Relaxed structures: La3Sc2Ge3

In La3Sc2Ge3, one Sc atom in 8 was replaced by Lu or Hf. All runs used one cell of 32 atoms, in which the atoms and the lattice relaxed.

La3Sc2Ge3 (P63/mcm), relaxed in r2SCAN:
{"group": "P6_3/mcm", "cell": {"a": 8.725, "c": 6.348}, "sites": [["Ge", "6g", 0, 0.3945, 0.75], ["La", "6g", 0, 0.2569, 0.25], ["Sc", "4d", "1/3", "2/3", 0]]}

La3Sc2Ge3 (P63/mcm), relaxed in PBEsol:
{"group": "P6_3/mcm", "cell": {"a": 8.641, "c": 6.139}, "sites": [["Ge", "6g", 0, 0.397, 0.75], ["La", "6g", 0, 0.2556, 0.25], ["Sc", "4d", "1/3", "2/3", 0]]}

Lu substituting for Sc in La3Sc2Ge3 (P63/mcm), 1 in 8, relaxed in r2SCAN:
{"group": "P312", "cell": {"a": 8.731, "c": 12.754}, "sites": [["Ge", "6l", 0.001, 0.3951, 0.3754], ["Ge", "6l", 0.3959, 0.0028, 0.8733], ["La", "6l", 0.0003, 0.2563, 0.1259], ["La", "6l", 0.2569, 0.0008, 0.6247], ["Lu", "1c", "1/3", "2/3", 0], ["Sc", "1d", "1/3", "2/3", 0.5], ["Sc", "1e", "2/3", "1/3", 0], ["Sc", "1f", "2/3", "1/3", 0.5], ["Sc", "2h", "1/3", "2/3", 0.2537], ["Sc", "2i", "2/3", "1/3", 0.25]]}

Lu substituting for Sc in La3Sc2Ge3 (P63/mcm), 1 in 8, relaxed in PBEsol:
{"group": "P312", "cell": {"a": 8.649, "c": 12.337}, "sites": [["Ge", "6l", 0.3973, 0.0004, 0.3755], ["Ge", "6l", 0.3985, 0.0041, 0.8728], ["La", "6l", 0.0001, 0.2554, 0.6247], ["La", "6l", 0.0012, 0.2561, 0.1257], ["Lu", "1c", "1/3", "2/3", 0], ["Sc", "1d", "1/3", "2/3", 0.5], ["Sc", "1e", "2/3", "1/3", 0], ["Sc", "1f", "2/3", "1/3", 0.5], ["Sc", "2h", "1/3", "2/3", 0.2533], ["Sc", "2i", "2/3", "1/3", 0.2503]]}

Hf substituting for Sc in La3Sc2Ge3 (P63/mcm), 1 in 8, relaxed in r2SCAN:
{"group": "P312", "cell": {"a": 8.726, "c": 12.609}, "sites": [["Ge", "6l", 0.0094, 0.401, 0.8797], ["Ge", "6l", 0.3951, 0.0026, 0.3746], ["Hf", "1c", "1/3", "2/3", 0], ["La", "6l", 0.0017, 0.259, 0.6251], ["La", "6l", 0.2567, 0.0041, 0.125], ["Sc", "1d", "1/3", "2/3", 0.5], ["Sc", "1e", "2/3", "1/3", 0], ["Sc", "1f", "2/3", "1/3", 0.5], ["Sc", "2h", "1/3", "2/3", 0.245], ["Sc", "2i", "2/3", "1/3", 0.2483]]}

Hf substituting for Sc in La3Sc2Ge3 (P63/mcm), 1 in 8, relaxed in PBEsol:
{"group": "P312", "cell": {"a": 8.639, "c": 12.202}, "sites": [["Ge", "6l", 0.0008, 0.3969, 0.3747], ["Ge", "6l", 0.0081, 0.4033, 0.8797], ["Hf", "1c", "1/3", "2/3", 0], ["La", "6l", 0.2548, 0.0037, 0.1254], ["La", "6l", 0.2568, 0.0007, 0.6252], ["Sc", "1d", "1/3", "2/3", 0.5], ["Sc", "1e", "2/3", "1/3", 0], ["Sc", "1f", "2/3", "1/3", 0.5], ["Sc", "2h", "1/3", "2/3", 0.2471], ["Sc", "2i", "2/3", "1/3", 0.2482]]}
